ZrRh2Cu (I4/mmm)

ZrRh2Cu was derived from ZrPd2Cu (I4/mmm) by replacing Pd by Rh.

How was it computed?
We optimised the atoms and lattice with plane-wave r2SCAN in VASP, keeping the symmetry. We then ran RPA@r2SCAN (VASP) on the result. For comparison we relaxed it with PBEsol (GPAW) and the machine-learned potential SevenNet-0.

Computing times, on virtual CPUs of a shared Intel Xeon server
Method | k-points | One run
r2SCAN (VASP) | 12×12×12 | not given
r2SCAN (GPAW) | 12×12×12 | 2.4 min on 8 CPUs
PBEsol (GPAW) | 12×12×12 | 3 min on 2 CPUs
MS2 (VASP) | 12×12×12 | not given
MS0 (VASP) | 12×12×12 | not given
RPA@r2SCAN (VASP) | n/a | not given
SevenNet-0 | n/a | under 1 s on 1 CPU
One run is the wall time to compute the 4-atom cell from scratch, at fixed geometry with those k-points, plus any analysis of its bands, orbitals and charges, which differs between methods. The RPA's time for a cell covers about twenty starts of its program, on the primitive cell and several k-meshes, which count as one run.

The cell's proportions changed by 40% as it relaxed. To within 0.02 Å, the relaxed crystal has the higher symmetry Fm-3m. In a test of crystals so near a higher symmetry, about one in twenty had stopped over 1 meV per atom short of its minimum. The RPA's numerical error is about 5 meV per atom in a crystal with a clear gap and 15 in one without, or at times three times that, so it doesn't resolve smaller differences. The Fermi velocity is from interpolated bands, which at times puts it 10 to 20% too low. The density of states is a broadened average over interpolated bands, and can be 20% or more from the value at the Fermi level itself.

Where are the atoms?
{"space_group": "I4/mmm (No. 139)", "abc_angstrom": [4.401, 4.401, 6.222], "angles": [90, 90, 90], "sites": [["Cu", "2b", 0, 0, 0.5], ["Zr", "2a", 0, 0, 0], ["Rh", "4d", 0, 0.5, 0.25]]}

What does the calculation predict?
Formation energy (eV/atom): r2SCAN gives −0.584, PBEsol gives −0.531, RPA@r2SCAN gives −0.562, SevenNet-0 gives −0.576
Volume per atom (Å³): r2SCAN gives 15.06, PBEsol gives 14.84, SevenNet-0 gives 15.41
Bulk modulus (GPa): SevenNet-0 gives 200
Density of states at E_F (states/eV per atom): r2SCAN gives 0.82, PBEsol gives 0.92
Mean Fermi velocity (10⁵ m/s): r2SCAN gives 3.1, PBEsol gives 2.6

It has no band gap in r2SCAN.

What is known of its stability?
At 0 K, SevenNet-0 finds no imaginary vibration in a supercell of 32 atoms.